Relaxed structures: Ag6BiSbSe6

Shear strain was applied to Ag6BiSbSe6 between [11-20] and [1-100]. The strain is the decrease of the right angle between them, in hundredths of a radian. Indices refer to the conventional cell of the ordered crystal (R3). Only the atoms relaxed in the strained cells.

Ag6BiSbSe6 (R3), +1.5% shear strain between [11-20] and [1-100], relaxed in PBE (VASP):
14
Lattice="5.9535 3.4669 -2.9668 -0.0513 -6.8449 -2.9668 -5.9022 3.378 -2.9668" pbc="T T T"
Ag -1.599 -3.822 -4.682
Se -4 -2.372 -4.683
Se 3.972 -2.251 -4.675
Bi 0.005 -0.004 -4.695
Ag 4.084 0.552 -4.683
Ag -2.456 3.284 -4.671
Se 0.006 4.617 -4.686
Ag 2.399 -4.108 -3.685
Ag -4.77 -0.078 -3.69
Ag 2.388 4.173 -3.691
Se 0.12 -2.413 -3.333
Se -2.151 1.067 -3.341
Se 2.004 1.348 -3.338
Sb -0.003 0.009 -0.152

Ag6BiSbSe6 (R3), +3% shear strain between [11-20] and [1-100], relaxed in PBE (VASP):
14
Lattice="5.9792 3.5114 -2.9668 -0.1027 -6.8449 -2.9668 -5.8765 3.3335 -2.9668" pbc="T T T"
Ag -1.601 -3.844 -4.69
Se -4.022 -2.421 -4.681
Se 3.929 -2.219 -4.673
Bi 0.013 -0.011 -4.696
Ag 4.071 0.588 -4.689
Ag -2.408 3.292 -4.663
Se 0.041 4.623 -4.692
Ag 2.38 -4.09 -3.662
Ag -4.757 -0.117 -3.693
Ag 2.428 4.173 -3.706
Se 0.091 -2.419 -3.326
Se -2.144 1.059 -3.349
Se 1.992 1.368 -3.332
Sb -0.011 0.019 -0.152

Ag6BiSbSe6 (R3), +4.5% shear strain between [11-20] and [1-100], relaxed in PBE (VASP):
14
Lattice="6.0049 3.5558 -2.9668 -0.154 -6.8449 -2.9668 -5.8508 3.2891 -2.9668" pbc="T T T"
Ag 1.024 3.328 -6.584
Ag -3.31 -0.667 -6.352
Ag -1.562 -3.929 -4.781
Se 3.762 -2.171 -4.803
Bi 0.013 -0.089 -4.68
Ag 3.888 0.847 -4.689
Ag -2.158 3.468 -4.685
Se -4.053 -2.44 -4.618
Se 0.185 4.712 -4.564
Ag 2.773 3.759 -4.117
Se -2.182 1.091 -3.517
Se -0.046 -2.472 -3.267
Se 1.849 1.355 -3.172
Sb -0.03 0.052 -0.108
